Relaxed structures: YCoAl5

In YCoAl5, one Al atom in 20 (12-fold site) was replaced by Zn, Ge or Cd. All runs used one cell of 28 atoms, in which the atoms and the lattice relaxed.

Zn substituting for Al (12-fold site) in YCoAl5 (P4/mmm), 1 in 20, relaxed in r2SCAN:
{"group": "I4/mmm", "cell": {"a": 8.354, "c": 13.652}, "sites": [["Al", "2a", 0, 0, 0], ["Al", "4c", 0, 0.5, 0], ["Al", "16n", 0, 0.2489, 0.3439], ["Al", "16n", 0, 0.2505, 0.1561], ["Co", "8f", 0.25, 0.25, 0.25], ["Y", "8h", 0.2495, 0.2495, 0], ["Zn", "2b", 0, 0, 0.5]]}

Zn substituting for Al (12-fold site) in YCoAl5 (P4/mmm), 1 in 20, relaxed in PBEsol:
{"group": "I4/mmm", "cell": {"a": 8.314, "c": 13.611}, "sites": [["Al", "2a", 0, 0, 0], ["Al", "4c", 0, 0.5, 0], ["Al", "16n", 0, 0.2484, 0.3446], ["Al", "16n", 0, 0.2507, 0.1557], ["Co", "8f", 0.25, 0.25, 0.25], ["Y", "8h", 0.2495, 0.2495, 0], ["Zn", "2b", 0, 0, 0.5]]}

Zn substituting for Al (12-fold site) in YCoAl5 (P4/mmm), 1 in 20, relaxed in HSE06:
{"group": "I4/mmm", "cell": {"a": 8.331, "c": 13.677}, "sites": [["Al", "2b", 0, 0, 0.5], ["Al", "4c", 0, 0.5, 0], ["Al", "16n", 0, 0.249, 0.1567], ["Al", "16n", 0, 0.2504, 0.3435], ["Co", "8f", 0.25, 0.25, 0.25], ["Y", "8h", 0.249, 0.249, 0.5], ["Zn", "2a", 0, 0, 0]]}

Ge substituting for Al (12-fold site) in YCoAl5 (P4/mmm), 1 in 20, relaxed in r2SCAN:
{"group": "I4/mmm", "cell": {"a": 8.347, "c": 13.704}, "sites": [["Al", "2a", 0, 0, 0], ["Al", "4c", 0, 0.5, 0], ["Al", "16n", 0, 0.2473, 0.1544], ["Al", "16n", 0, 0.2557, 0.3406], ["Co", "8f", 0.25, 0.25, 0.25], ["Ge", "2b", 0, 0, 0.5], ["Y", "8h", 0.246, 0.246, 0.5]]}

Ge substituting for Al (12-fold site) in YCoAl5 (P4/mmm), 1 in 20, relaxed in PBEsol:
{"group": "I4/mmm", "cell": {"a": 8.306, "c": 13.666}, "sites": [["Al", "2a", 0, 0, 0], ["Al", "4c", 0, 0.5, 0], ["Al", "16n", 0, 0.2476, 0.1541], ["Al", "16n", 0, 0.255, 0.3414], ["Co", "8f", 0.25, 0.25, 0.25], ["Ge", "2b", 0, 0, 0.5], ["Y", "8h", 0.2461, 0.2461, 0.5]]}

Ge substituting for Al (12-fold site) in YCoAl5 (P4/mmm), 1 in 20, relaxed in HSE06:
{"group": "I4/mmm", "cell": {"a": 8.322, "c": 13.705}, "sites": [["Al", "2a", 0, 0, 0], ["Al", "4c", 0, 0.5, 0], ["Al", "16n", 0, 0.2475, 0.1547], ["Al", "16n", 0, 0.2552, 0.3403], ["Co", "8f", 0.25, 0.25, 0.25], ["Ge", "2b", 0, 0, 0.5], ["Y", "8h", 0.2461, 0.2461, 0.5]]}

Cd substituting for Al (12-fold site) in YCoAl5 (P4/mmm), 1 in 20, relaxed in r2SCAN:
{"group": "I4/mmm", "cell": {"a": 8.394, "c": 13.695}, "sites": [["Al", "2b", 0, 0, 0.5], ["Al", "4c", 0, 0.5, 0], ["Al", "16n", 0, 0.2491, 0.3437], ["Al", "16n", 0, 0.2529, 0.1569], ["Cd", "2a", 0, 0, 0], ["Co", "8f", 0.25, 0.25, 0.25], ["Y", "8h", 0.2462, 0.2462, 0.5]]}

Cd substituting for Al (12-fold site) in YCoAl5 (P4/mmm), 1 in 20, relaxed in PBEsol:
{"group": "I4/mmm", "cell": {"a": 8.353, "c": 13.65}, "sites": [["Al", "2b", 0, 0, 0.5], ["Al", "4c", 0, 0.5, 0], ["Al", "16n", 0, 0.2493, 0.344], ["Al", "16n", 0, 0.2524, 0.1561], ["Cd", "2a", 0, 0, 0], ["Co", "8f", 0.25, 0.25, 0.25], ["Y", "8h", 0.2462, 0.2462, 0.5]]}

Cd substituting for Al (12-fold site) in YCoAl5 (P4/mmm), 1 in 20, relaxed in HSE06:
{"group": "I4/mmm", "cell": {"a": 8.369, "c": 13.715}, "sites": [["Al", "2a", 0, 0, 0], ["Al", "4c", 0, 0.5, 0], ["Al", "16n", 0, 0.2491, 0.1567], ["Al", "16n", 0, 0.2525, 0.3426], ["Cd", "2b", 0, 0, 0.5], ["Co", "8f", 0.25, 0.25, 0.25], ["Y", "8h", 0.2458, 0.2458, 0]]}
